Relaxed structures: RhAlO3

The amount of N in RhAlO3 was varied, by putting it in place of one O atom (4-fold site) in cells of 30 and 10 atoms. In each cell the atoms and the lattice relaxed.

RhAlO3 (P63/mmc), relaxed in PBEsol (Quantum ESPRESSO):
{"group": "P6_3/mmc", "cell": {"a": 3.121, "c": 11.708}, "sites": [["Al", "2c", "1/3", "2/3", 0.25], ["O", "2b", 0, 0, 0.25], ["O", "4f", "1/3", "2/3", 0.0848], ["Rh", "2a", 0, 0, 0]]}

N substituting for O (4-fold site) in RhAlO3 (P63/mmc), 5.56% N, spin-polarized, relaxed in PBEsol (Quantum ESPRESSO):
{"group": "P31m", "cell": {"a": 5.405, "c": 11.748}, "sites": [["Al", "1a", 0, 0, 0.7522], ["Al", "2b", "1/3", "2/3", 0.7514], ["Al", "3c", 0, 0.6686, 0.2501], ["N", "1a", 0, 0, 0.5716], ["O", "1a", 0, 0, 0.916], ["O", "2b", "1/3", "2/3", 0.5869], ["O", "2b", "1/3", "2/3", 0.9156], ["O", "3c", 0, 0.3324, 0.751], ["O", "3c", 0, 0.3358, 0.2492], ["O", "3c", 0, 0.6674, 0.0847], ["O", "3c", 0, 0.6746, 0.4134], ["Rh", "3c", 0, 0.328, 0.5019], ["Rh", "3c", 0, 0.3335, 0.0005]]}

N substituting for O (4-fold site) in RhAlO3 (P63/mmc), 16.7% N, spin-polarized, relaxed in PBEsol (Quantum ESPRESSO):
10
Lattice="3.1103 0 0 -1.5552 2.6936 0 0 0 11.855" pbc="T T T"
Rh 0 0 0.013
O 0 1.796 1.002
O 0 0 2.928
Al 0 1.796 2.971
O 0 1.796 4.865
Rh 0 0 5.988
N 1.555 0.898 6.845
O 0 0 8.942
Al 1.555 0.898 8.927
O 1.555 0.898 10.868
